Relaxed structures: Al3PAs2

A uniaxial stress strained Al3PAs2 along [1-100]. Positive strain is tensile. Indices refer to the conventional cell of the ordered crystal (P3m1). On the cubic axes of the simpler crystal in which P and As aren't told apart, [1-100] is of the type <211>. The atoms and the rest of the lattice relaxed, so that the only stress is the imposed one.

Al3PAs2 (P3m1), relaxed in r2SCAN-L (VASP):
{"group": "P3m1", "cell": {"a": 3.959, "c": 9.694}, "sites": [["Al", "1a", 0, 0, 0.0065], ["Al", "1b", "1/3", "2/3", 0.6667], ["Al", "1c", "2/3", "1/3", 0.3268], ["As", "1b", "1/3", "2/3", 0.9195], ["As", "1c", "2/3", "1/3", 0.5799], ["P", "1a", 0, 0, 0.2505]]}

Al3PAs2 (P3m1), -1% uniaxial strain along [1-100], relaxed in r2SCAN (VASP):
{"group": "Cm", "cell": {"a": 6.799, "b": 3.978, "c": 9.729, "beta": 90.26}, "sites": [["Al", "2a", 0.1663, 0.5, 0.3274], ["Al", "2a", 0.3328, 0, 0.667], ["Al", "2a", 0.4995, 0.5, 0.0065], ["As", "2a", 0.1672, 0.5, 0.5798], ["As", "2a", 0.3339, 0, 0.9191], ["P", "2a", 0.0005, 0, 0.2503]]}

Al3PAs2 (P3m1), -1% uniaxial strain along [1-100], relaxed in PBEsol (GPAW):
{"group": "Cm", "cell": {"a": 6.807, "b": 3.984, "c": 9.741, "beta": 90.26}, "sites": [["Al", "2a", 0.1662, 0.5, 0.327], ["Al", "2a", 0.3327, 0, 0.667], ["Al", "2a", 0.4995, 0.5, 0.0068], ["As", "2a", 0.1672, 0.5, 0.5795], ["As", "2a", 0.3339, 0, 0.9192], ["P", "2a", 0.0005, 0, 0.2505]]}

Al3PAs2 (P3m1), -1% uniaxial strain along [1-100], relaxed in r2SCAN-L (VASP):
{"group": "Cm", "cell": {"a": 6.789, "b": 3.974, "c": 9.708, "beta": 90.25}, "sites": [["Al", "2a", 0, 0, 0.0063], ["Al", "2a", 0.1679, 0.5, 0.3271], ["Al", "2a", 0.3304, 0, 0.6672], ["As", "2a", 0.1652, 0.5, 0.5799], ["As", "2a", 0.3344, 0, 0.9193], ["P", "2a", 0.0021, 0, 0.2502]]}

Al3PAs2 (P3m1), +1% uniaxial strain along [1-100], relaxed in r2SCAN (VASP):
{"group": "Cm", "cell": {"a": 6.936, "b": 3.953, "c": 9.696, "beta": 90.24}, "sites": [["Al", "2a", 0.1661, 0.5, 0.6665], ["Al", "2a", 0.333, 0, 0.3269], ["Al", "2a", 0.4995, 0.5, 0.006], ["As", "2a", 0.1672, 0.5, 0.9196], ["As", "2a", 0.3338, 0, 0.5803], ["P", "2a", 0.0004, 0, 0.2507]]}

Al3PAs2 (P3m1), +1% uniaxial strain along [1-100], relaxed in PBEsol (GPAW):
{"group": "Cm", "cell": {"a": 6.945, "b": 3.957, "c": 9.706, "beta": 90.25}, "sites": [["Al", "2a", 0.1661, 0.5, 0.6664], ["Al", "2a", 0.3329, 0, 0.3265], ["Al", "2a", 0.4995, 0.5, 0.0063], ["As", "2a", 0.1672, 0.5, 0.9197], ["As", "2a", 0.3338, 0, 0.58], ["P", "2a", 0.0005, 0, 0.251]]}

Al3PAs2 (P3m1), +1% uniaxial strain along [1-100], relaxed in r2SCAN-L (VASP):
{"group": "Cm", "cell": {"a": 6.926, "b": 3.947, "c": 9.675, "beta": 90.23}, "sites": [["Al", "2a", 0.166, 0.5, 0.6664], ["Al", "2a", 0.3332, 0, 0.3265], ["Al", "2a", 0.4994, 0.5, 0.0062], ["As", "2a", 0.1671, 0.5, 0.9198], ["As", "2a", 0.3337, 0, 0.5802], ["P", "2a", 0.0006, 0, 0.2508]]}

Al3PAs2 (P3m1), +2% uniaxial strain along [1-100], relaxed in r2SCAN (VASP):
{"group": "Cm", "cell": {"a": 7.005, "b": 3.941, "c": 9.679, "beta": 90.46}, "sites": [["Al", "2a", 0.1657, 0.5, 0.6662], ["Al", "2a", 0.3326, 0, 0.3267], ["Al", "2a", 0.4991, 0.5, 0.0058], ["As", "2a", 0.1676, 0.5, 0.9199], ["As", "2a", 0.3342, 0, 0.5806], ["P", "2a", 0.0008, 0, 0.2509]]}

Al3PAs2 (P3m1), +2% uniaxial strain along [1-100], relaxed in PBEsol (GPAW):
{"group": "Cm", "cell": {"a": 7.014, "b": 3.945, "c": 9.687, "beta": 90.48}, "sites": [["Al", "2a", 0.1656, 0.5, 0.6662], ["Al", "2a", 0.3325, 0, 0.3263], ["Al", "2a", 0.499, 0.5, 0.006], ["As", "2a", 0.1677, 0.5, 0.92], ["As", "2a", 0.3342, 0, 0.5803], ["P", "2a", 0.0009, 0, 0.2512]]}

Al3PAs2 (P3m1), +2% uniaxial strain along [1-100], relaxed in r2SCAN-L (VASP):
{"group": "Cm", "cell": {"a": 6.995, "b": 3.936, "c": 9.657, "beta": 90.43}, "sites": [["Al", "2a", 0.1653, 0.5, 0.6661], ["Al", "2a", 0.3329, 0, 0.3263], ["Al", "2a", 0.4989, 0.5, 0.0059], ["As", "2a", 0.1676, 0.5, 0.9201], ["As", "2a", 0.334, 0, 0.5805], ["P", "2a", 0.0011, 0, 0.251]]}

Al3PAs2 (P3m1), +2% uniaxial strain along [1-100], other dimensions held, relaxed in r2SCAN (VASP):
{"group": "Cm", "cell": {"a": 7.005, "b": 3.965, "c": 9.713, "beta": 90.0}, "sites": [["Al", "2a", 0.1657, 0.5, 0.3337], ["Al", "2a", 0.3326, 0, 0.6732], ["Al", "2a", 0.4992, 0.5, 0.9942], ["As", "2a", 0.1677, 0.5, 0.0802], ["As", "2a", 0.3342, 0, 0.4194], ["P", "2a", 0.0007, 0, 0.7492]]}

Al3PAs2 (P3m1), +2% uniaxial strain along [1-100], other dimensions held, relaxed in PBEsol (GPAW):
{"group": "Cm", "cell": {"a": 7.014, "b": 3.97, "c": 9.724, "beta": 90.0}, "sites": [["Al", "2a", 0.1656, 0.5, 0.3338], ["Al", "2a", 0.3325, 0, 0.6736], ["Al", "2a", 0.4992, 0.5, 0.9939], ["As", "2a", 0.1678, 0.5, 0.08], ["As", "2a", 0.3342, 0, 0.4197], ["P", "2a", 0.0007, 0, 0.7489]]}

Al3PAs2 (P3m1), +2% uniaxial strain along [1-100], other dimensions held, relaxed in r2SCAN-L (VASP):
{"group": "Cm", "cell": {"a": 6.995, "b": 3.959, "c": 9.694, "beta": 90.0}, "sites": [["Al", "2a", 0.1654, 0.5, 0.3338], ["Al", "2a", 0.3327, 0, 0.6736], ["Al", "2a", 0.4992, 0.5, 0.9941], ["As", "2a", 0.1678, 0.5, 0.0799], ["As", "2a", 0.3341, 0, 0.4195], ["P", "2a", 0.0008, 0, 0.7491]]}
